Relaxed structures: NbPtAl2

A uniaxial stress strained NbPtAl2 along [001]. Positive strain is tensile. Indices refer to the conventional cell of the ordered crystal (P4/mmm). The atoms and the rest of the lattice relaxed, so that the only stress is the imposed one.

NbPtAl2 (P4/mmm), relaxed in r2SCAN (our DFT code) (doubtful):
{"group": "P4/mmm", "cell": {"a": 2.918, "c": 7.298}, "sites": [["Al", "2h", 0.5, 0.5, 0.2743], ["Nb", "1a", 0, 0, 0], ["Pt", "1b", 0, 0, 0.5]]}

NbPtAl2 (P4/mmm), relaxed in WC (GPAW):
{"group": "P4/mmm", "cell": {"a": 2.861, "c": 7.539}, "sites": [["Al", "2h", 0.5, 0.5, 0.2701], ["Nb", "1a", 0, 0, 0], ["Pt", "1b", 0, 0, 0.5]]}

NbPtAl2 (P4/mmm), relaxed in SCAN (VASP) (doubtful: it relaxed to a cell whose proportions differ from the given one's by over 8%):
{"group": "P4/mmm", "cell": {"a": 3.0, "c": 6.79}, "sites": [["Al", "2h", 0.5, 0.5, 0.2824], ["Nb", "1a", 0, 0, 0], ["Pt", "1b", 0, 0, 0.5]]}

NbPtAl2 (P4/mmm), relaxed in HSE06 (our DFT code):
{"group": "P4/mmm", "cell": {"a": 2.901, "c": 7.345}, "sites": [["Al", "2h", 0.5, 0.5, 0.2734], ["Nb", "1a", 0, 0, 0], ["Pt", "1b", 0, 0, 0.5]]}

NbPtAl2 (P4/mmm), relaxed in HISS (our DFT code):
{"group": "P4/mmm", "cell": {"a": 2.901, "c": 7.303}, "sites": [["Al", "2h", 0.5, 0.5, 0.2739], ["Nb", "1a", 0, 0, 0], ["Pt", "1b", 0, 0, 0.5]]}

NbPtAl2 (P4/mmm), relaxed in optB88-vdW (SIESTA):
{"group": "P4/mmm", "cell": {"a": 2.899, "c": 7.6}, "sites": [["Al", "2h", 0.5, 0.5, 0.2696], ["Nb", "1a", 0, 0, 0], ["Pt", "1b", 0, 0, 0.5]]}

NbPtAl2 (P4/mmm), -1.5% uniaxial strain along [001], relaxed in r2SCAN (our DFT code) (doubtful):
{"group": "P4/mmm", "cell": {"a": 2.941, "c": 7.178}, "sites": [["Al", "2h", 0.5, 0.5, 0.2752], ["Nb", "1a", 0, 0, 0], ["Pt", "1b", 0, 0, 0.5]]}

NbPtAl2 (P4/mmm), -1.5% uniaxial strain along [001], relaxed in PBEsol (our DFT code):
{"group": "P4/mmm", "cell": {"a": 2.875, "c": 7.409}, "sites": [["Al", "2h", 0.5, 0.5, 0.2713], ["Nb", "1a", 0, 0, 0], ["Pt", "1b", 0, 0, 0.5]]}

NbPtAl2 (P4/mmm), -1.5% uniaxial strain along [001], relaxed in WC (GPAW):
{"group": "P4/mmm", "cell": {"a": 2.881, "c": 7.426}, "sites": [["Al", "2h", 0.5, 0.5, 0.2709], ["Nb", "1a", 0, 0, 0], ["Pt", "1b", 0, 0, 0.5]]}

NbPtAl2 (P4/mmm), -1.5% uniaxial strain along [001], relaxed in SCAN (VASP) (doubtful: it relaxed to a cell whose proportions differ from the given one's by over 8%):
{"group": "P4/mmm", "cell": {"a": 3.015, "c": 6.689}, "sites": [["Al", "2h", 0.5, 0.5, 0.2825], ["Nb", "1a", 0, 0, 0], ["Pt", "1b", 0, 0, 0.5]]}

NbPtAl2 (P4/mmm), -1.5% uniaxial strain along [001], relaxed in HSE06 (our DFT code):
{"group": "P4/mmm", "cell": {"a": 2.921, "c": 7.232}, "sites": [["Al", "2h", 0.5, 0.5, 0.2741], ["Nb", "1a", 0, 0, 0], ["Pt", "1b", 0, 0, 0.5]]}

NbPtAl2 (P4/mmm), -1.5% uniaxial strain along [001], relaxed in HISS (our DFT code):
{"group": "P4/mmm", "cell": {"a": 2.92, "c": 7.197}, "sites": [["Al", "2h", 0.5, 0.5, 0.2746], ["Nb", "1a", 0, 0, 0], ["Pt", "1b", 0, 0, 0.5]]}

NbPtAl2 (P4/mmm), -0.75% uniaxial strain along [001], relaxed in r2SCAN (our DFT code) (doubtful):
{"group": "P4/mmm", "cell": {"a": 2.93, "c": 7.233}, "sites": [["Al", "2h", 0.5, 0.5, 0.2748], ["Nb", "1a", 0, 0, 0], ["Pt", "1b", 0, 0, 0.5]]}

NbPtAl2 (P4/mmm), -0.75% uniaxial strain along [001], relaxed in PBEsol (our DFT code):
{"group": "P4/mmm", "cell": {"a": 2.865, "c": 7.465}, "sites": [["Al", "2h", 0.5, 0.5, 0.271], ["Nb", "1a", 0, 0, 0], ["Pt", "1b", 0, 0, 0.5]]}

NbPtAl2 (P4/mmm), -0.75% uniaxial strain along [001], relaxed in WC (GPAW):
{"group": "P4/mmm", "cell": {"a": 2.871, "c": 7.482}, "sites": [["Al", "2h", 0.5, 0.5, 0.2705], ["Nb", "1a", 0, 0, 0], ["Pt", "1b", 0, 0, 0.5]]}

NbPtAl2 (P4/mmm), -0.75% uniaxial strain along [001], relaxed in SCAN (VASP) (doubtful: it relaxed to a cell whose proportions differ from the given one's by over 8%):
{"group": "P4/mmm", "cell": {"a": 3.007, "c": 6.74}, "sites": [["Al", "2h", 0.5, 0.5, 0.2825], ["Nb", "1a", 0, 0, 0], ["Pt", "1b", 0, 0, 0.5]]}

NbPtAl2 (P4/mmm), -0.75% uniaxial strain along [001], relaxed in HSE06 (our DFT code):
{"group": "P4/mmm", "cell": {"a": 2.912, "c": 7.287}, "sites": [["Al", "2h", 0.5, 0.5, 0.2737], ["Nb", "1a", 0, 0, 0], ["Pt", "1b", 0, 0, 0.5]]}

NbPtAl2 (P4/mmm), -0.75% uniaxial strain along [001], relaxed in HISS (our DFT code):
{"group": "P4/mmm", "cell": {"a": 2.91, "c": 7.252}, "sites": [["Al", "2h", 0.5, 0.5, 0.2742], ["Nb", "1a", 0, 0, 0], ["Pt", "1b", 0, 0, 0.5]]}

NbPtAl2 (P4/mmm), +0.75% uniaxial strain along [001], relaxed in r2SCAN (our DFT code) (doubtful):
{"group": "P4/mmm", "cell": {"a": 2.909, "c": 7.342}, "sites": [["Al", "2h", 0.5, 0.5, 0.2739], ["Nb", "1a", 0, 0, 0], ["Pt", "1b", 0, 0, 0.5]]}

NbPtAl2 (P4/mmm), +0.75% uniaxial strain along [001], relaxed in PBEsol (our DFT code):
{"group": "P4/mmm", "cell": {"a": 2.845, "c": 7.578}, "sites": [["Al", "2h", 0.5, 0.5, 0.2703], ["Nb", "1a", 0, 0, 0], ["Pt", "1b", 0, 0, 0.5]]}

NbPtAl2 (P4/mmm), +0.75% uniaxial strain along [001], relaxed in WC (GPAW):
{"group": "P4/mmm", "cell": {"a": 2.851, "c": 7.595}, "sites": [["Al", "2h", 0.5, 0.5, 0.2699], ["Nb", "1a", 0, 0, 0], ["Pt", "1b", 0, 0, 0.5]]}

NbPtAl2 (P4/mmm), +0.75% uniaxial strain along [001], relaxed in SCAN (VASP) (doubtful: it relaxed to a cell whose proportions differ from the given one's by over 8%):
{"group": "P4/mmm", "cell": {"a": 2.992, "c": 6.841}, "sites": [["Al", "2h", 0.5, 0.5, 0.2823], ["Nb", "1a", 0, 0, 0], ["Pt", "1b", 0, 0, 0.5]]}

NbPtAl2 (P4/mmm), +0.75% uniaxial strain along [001], relaxed in HSE06 (our DFT code):
{"group": "P4/mmm", "cell": {"a": 2.892, "c": 7.397}, "sites": [["Al", "2h", 0.5, 0.5, 0.2731], ["Nb", "1a", 0, 0, 0], ["Pt", "1b", 0, 0, 0.5]]}

NbPtAl2 (P4/mmm), +0.75% uniaxial strain along [001], relaxed in HISS (our DFT code):
{"group": "P4/mmm", "cell": {"a": 2.891, "c": 7.362}, "sites": [["Al", "2h", 0.5, 0.5, 0.2736], ["Nb", "1a", 0, 0, 0], ["Pt", "1b", 0, 0, 0.5]]}

NbPtAl2 (P4/mmm), +1.5% uniaxial strain along [001], relaxed in r2SCAN (our DFT code) (doubtful):
{"group": "P4/mmm", "cell": {"a": 2.898, "c": 7.397}, "sites": [["Al", "2h", 0.5, 0.5, 0.2734], ["Nb", "1a", 0, 0, 0], ["Pt", "1b", 0, 0, 0.5]]}

NbPtAl2 (P4/mmm), +1.5% uniaxial strain along [001], relaxed in PBEsol (our DFT code):
{"group": "P4/mmm", "cell": {"a": 2.835, "c": 7.634}, "sites": [["Al", "2h", 0.5, 0.5, 0.2701], ["Nb", "1a", 0, 0, 0], ["Pt", "1b", 0, 0, 0.5]]}

NbPtAl2 (P4/mmm), +1.5% uniaxial strain along [001], relaxed in WC (GPAW):
{"group": "P4/mmm", "cell": {"a": 2.841, "c": 7.652}, "sites": [["Al", "2h", 0.5, 0.5, 0.2696], ["Nb", "1a", 0, 0, 0], ["Pt", "1b", 0, 0, 0.5]]}

NbPtAl2 (P4/mmm), +1.5% uniaxial strain along [001], relaxed in SCAN (VASP) (doubtful: it relaxed to a cell whose proportions differ from the given one's by over 8%):
{"group": "P4/mmm", "cell": {"a": 2.983, "c": 6.892}, "sites": [["Al", "2h", 0.5, 0.5, 0.2822], ["Nb", "1a", 0, 0, 0], ["Pt", "1b", 0, 0, 0.5]]}

NbPtAl2 (P4/mmm), +1.5% uniaxial strain along [001], relaxed in HSE06 (our DFT code):
{"group": "P4/mmm", "cell": {"a": 2.882, "c": 7.452}, "sites": [["Al", "2h", 0.5, 0.5, 0.2728], ["Nb", "1a", 0, 0, 0], ["Pt", "1b", 0, 0, 0.5]]}

NbPtAl2 (P4/mmm), +1.5% uniaxial strain along [001], relaxed in HISS (our DFT code):
{"group": "P4/mmm", "cell": {"a": 2.881, "c": 7.416}, "sites": [["Al", "2h", 0.5, 0.5, 0.2733], ["Nb", "1a", 0, 0, 0], ["Pt", "1b", 0, 0, 0.5]]}

NbPtAl2 (P4/mmm), +1.5% uniaxial strain along [001], relaxed in optB88-vdW (SIESTA):
{"group": "P4/mmm", "cell": {"a": 2.88, "c": 7.714}, "sites": [["Al", "2h", 0.5, 0.5, 0.269], ["Nb", "1a", 0, 0, 0], ["Pt", "1b", 0, 0, 0.5]]}

NbPtAl2 (P4/mmm), +1.5% uniaxial strain along [001], other dimensions held, relaxed in r2SCAN (our DFT code) (doubtful):
{"group": "P4/mmm", "cell": {"a": 2.92, "c": 7.397}, "sites": [["Al", "2h", 0.5, 0.5, 0.2743], ["Nb", "1a", 0, 0, 0], ["Pt", "1b", 0, 0, 0.5]]}

NbPtAl2 (P4/mmm), +1.5% uniaxial strain along [001], other dimensions held, relaxed in PBEsol (our DFT code):
{"group": "P4/mmm", "cell": {"a": 2.855, "c": 7.634}, "sites": [["Al", "2h", 0.5, 0.5, 0.2707], ["Nb", "1a", 0, 0, 0], ["Pt", "1b", 0, 0, 0.5]]}

NbPtAl2 (P4/mmm), +1.5% uniaxial strain along [001], other dimensions held, relaxed in WC (GPAW):
{"group": "P4/mmm", "cell": {"a": 2.861, "c": 7.652}, "sites": [["Al", "2h", 0.5, 0.5, 0.2702], ["Nb", "1a", 0, 0, 0], ["Pt", "1b", 0, 0, 0.5]]}

NbPtAl2 (P4/mmm), +1.5% uniaxial strain along [001], other dimensions held, relaxed in SCAN (VASP) (doubtful: it relaxed to a cell whose proportions differ from the given one's by over 8%):
{"group": "P4/mmm", "cell": {"a": 2.999, "c": 6.892}, "sites": [["Al", "2h", 0.5, 0.5, 0.283], ["Nb", "1a", 0, 0, 0], ["Pt", "1b", 0, 0, 0.5]]}

NbPtAl2 (P4/mmm), +1.5% uniaxial strain along [001], other dimensions held, relaxed in HSE06 (our DFT code):
{"group": "P4/mmm", "cell": {"a": 2.902, "c": 7.452}, "sites": [["Al", "2h", 0.5, 0.5, 0.2734], ["Nb", "1a", 0, 0, 0], ["Pt", "1b", 0, 0, 0.5]]}

NbPtAl2 (P4/mmm), +1.5% uniaxial strain along [001], other dimensions held, relaxed in HISS (our DFT code):
{"group": "P4/mmm", "cell": {"a": 2.9, "c": 7.416}, "sites": [["Al", "2h", 0.5, 0.5, 0.2739], ["Nb", "1a", 0, 0, 0], ["Pt", "1b", 0, 0, 0.5]]}
